Relaxed structures: In4AlP4Sb

In In4AlP4Sb, every P atom was replaced by N or As. Each began in the structure of In4AlP4Sb, and the atoms and the lattice relaxed within its symmetry.

In4AlP4Sb (R3m), relaxed in vdW-DF3-opt1 (Quantum ESPRESSO):
{"group": "R3m", "cell": {"a": 4.192, "c": 51.708}, "sites": [["Al", "3a", 0, 0, 0.6026], ["In", "3a", 0, 0, 0.2077], ["In", "3a", 0, 0, 0.3968], ["In", "3a", 0, 0, 0.7958], ["In", "3a", 0, 0, 0.9979], ["P", "3a", 0, 0, 0.0473], ["P", "3a", 0, 0, 0.257], ["P", "3a", 0, 0, 0.4463], ["P", "3a", 0, 0, 0.6483], ["Sb", "3a", 0, 0, 0.8502]]}

In4AlP4Sb (R3m), relaxed in r2SCAN+rVV10+SOC (our DFT code):
{"group": "R3m", "cell": {"a": 4.182, "c": 51.604}, "sites": [["Al", "3a", 0, 0, 0.3973], ["In", "3a", 0, 0, 0.002], ["In", "3a", 0, 0, 0.2041], ["In", "3a", 0, 0, 0.6031], ["In", "3a", 0, 0, 0.7925], ["P", "3a", 0, 0, 0.3517], ["P", "3a", 0, 0, 0.5537], ["P", "3a", 0, 0, 0.7431], ["P", "3a", 0, 0, 0.9527], ["Sb", "3a", 0, 0, 0.1498]]}

In4AlP4Sb (R3m), relaxed in rev-vdW-DF2 (CP2K):
{"group": "R3m", "cell": {"a": 4.233, "c": 52.29}, "sites": [["Al", "3a", 0, 0, 0.6028], ["In", "3a", 0, 0, 0.2081], ["In", "3a", 0, 0, 0.3966], ["In", "3a", 0, 0, 0.7956], ["In", "3a", 0, 0, 0.9979], ["P", "3a", 0, 0, 0.0471], ["P", "3a", 0, 0, 0.2574], ["P", "3a", 0, 0, 0.446], ["P", "3a", 0, 0, 0.6482], ["Sb", "3a", 0, 0, 0.8503]]}

In4AlN4Sb (R3m), unstable to distortion according to a learned potential, relaxed in PBEsol (our DFT code):
{"group": "R3m", "cell": {"a": 3.373, "c": 52.066}, "sites": [["Al", "3a", 0, 0, 0.6154], ["In", "3a", 0, 0, 0.0003], ["In", "3a", 0, 0, 0.2294], ["In", "3a", 0, 0, 0.3906], ["In", "3a", 0, 0, 0.7814], ["N", "3a", 0, 0, 0.0414], ["N", "3a", 0, 0, 0.2721], ["N", "3a", 0, 0, 0.4317], ["N", "3a", 0, 0, 0.6512], ["Sb", "3a", 0, 0, 0.8366]]}

In4AlN4Sb (R3m), unstable to distortion according to a learned potential, relaxed in rev-vdW-DF2 (CP2K):
{"group": "R3m", "cell": {"a": 3.422, "c": 53.75}, "sites": [["Al", "3a", 0, 0, 0.383], ["In", "3a", 0, 0, 0.2203], ["In", "3a", 0, 0, 0.6101], ["In", "3a", 0, 0, 0.7682], ["In", "3a", 0, 0, 0.9993], ["N", "3a", 0, 0, 0.3482], ["N", "3a", 0, 0, 0.5698], ["N", "3a", 0, 0, 0.7261], ["N", "3a", 0, 0, 0.959], ["Sb", "3a", 0, 0, 0.1662]]}

In4AlAs4Sb (R3m), relaxed in PBEsol (our DFT code):
{"group": "R3m", "cell": {"a": 4.307, "c": 52.851}, "sites": [["Al", "3a", 0, 0, 0.6016], ["As", "3a", 0, 0, 0.0477], ["As", "3a", 0, 0, 0.2557], ["As", "3a", 0, 0, 0.4475], ["As", "3a", 0, 0, 0.648], ["In", "3a", 0, 0, 0.2058], ["In", "3a", 0, 0, 0.3976], ["In", "3a", 0, 0, 0.7974], ["In", "3a", 0, 0, 0.9979], ["Sb", "3a", 0, 0, 0.8507]]}

In4AlAs4Sb (R3m), relaxed in vdW-DF3-opt1 (Quantum ESPRESSO):
{"group": "R3m", "cell": {"a": 4.321, "c": 53.062}, "sites": [["Al", "3a", 0, 0, 0.3984], ["As", "3a", 0, 0, 0.3521], ["As", "3a", 0, 0, 0.5525], ["As", "3a", 0, 0, 0.7443], ["As", "3a", 0, 0, 0.9523], ["In", "3a", 0, 0, 0.0021], ["In", "3a", 0, 0, 0.2025], ["In", "3a", 0, 0, 0.6024], ["In", "3a", 0, 0, 0.7941], ["Sb", "3a", 0, 0, 0.1493]]}

In4AlAs4Sb (R3m), relaxed in r2SCAN+rVV10+SOC (our DFT code):
{"group": "R3m", "cell": {"a": 4.301, "c": 52.856}, "sites": [["Al", "3a", 0, 0, 0.3983], ["As", "3a", 0, 0, 0.352], ["As", "3a", 0, 0, 0.5525], ["As", "3a", 0, 0, 0.7444], ["As", "3a", 0, 0, 0.9523], ["In", "3a", 0, 0, 0.002], ["In", "3a", 0, 0, 0.2025], ["In", "3a", 0, 0, 0.6024], ["In", "3a", 0, 0, 0.7942], ["Sb", "3a", 0, 0, 0.1494]]}

In4AlAs4Sb (R3m), relaxed in rev-vdW-DF2 (CP2K):
{"group": "R3m", "cell": {"a": 4.375, "c": 53.774}, "sites": [["Al", "3a", 0, 0, 0.6017], ["As", "3a", 0, 0, 0.0476], ["As", "3a", 0, 0, 0.2559], ["As", "3a", 0, 0, 0.4474], ["As", "3a", 0, 0, 0.6478], ["In", "3a", 0, 0, 0.206], ["In", "3a", 0, 0, 0.3975], ["In", "3a", 0, 0, 0.7974], ["In", "3a", 0, 0, 0.9979], ["Sb", "3a", 0, 0, 0.8508]]}

In4AlAs4Sb (R3m), held on the lattice of In4AlP4Sb, relaxed in r2SCAN (our DFT code):
{"group": "R3m", "cell": {"a": 4.199, "c": 51.771}, "sites": [["Al", "3a", 0, 0, 0.6015], ["As", "3a", 0, 0, 0.0476], ["As", "3a", 0, 0, 0.2559], ["As", "3a", 0, 0, 0.4474], ["As", "3a", 0, 0, 0.6478], ["In", "3a", 0, 0, 0.2061], ["In", "3a", 0, 0, 0.3977], ["In", "3a", 0, 0, 0.7976], ["In", "3a", 0, 0, 0.9979], ["Sb", "3a", 0, 0, 0.8505]]}

In4AlAs4Sb (R3m), held on the lattice of In4AlP4Sb, relaxed in PBEsol (our DFT code):
{"group": "R3m", "cell": {"a": 4.181, "c": 51.532}, "sites": [["Al", "3a", 0, 0, 0.6013], ["As", "3a", 0, 0, 0.0476], ["As", "3a", 0, 0, 0.2561], ["As", "3a", 0, 0, 0.4474], ["As", "3a", 0, 0, 0.6478], ["In", "3a", 0, 0, 0.2063], ["In", "3a", 0, 0, 0.3976], ["In", "3a", 0, 0, 0.7975], ["In", "3a", 0, 0, 0.9979], ["Sb", "3a", 0, 0, 0.8504]]}

In4AlAs4Sb (R3m), held on the lattice of In4AlP4Sb, relaxed in rev-vdW-DF2 (CP2K):
{"group": "R3m", "cell": {"a": 4.233, "c": 52.291}, "sites": [["Al", "3a", 0, 0, 0.6014], ["As", "3a", 0, 0, 0.0475], ["As", "3a", 0, 0, 0.2563], ["As", "3a", 0, 0, 0.4473], ["As", "3a", 0, 0, 0.6476], ["In", "3a", 0, 0, 0.2064], ["In", "3a", 0, 0, 0.3976], ["In", "3a", 0, 0, 0.7976], ["In", "3a", 0, 0, 0.9979], ["Sb", "3a", 0, 0, 0.8505]]}
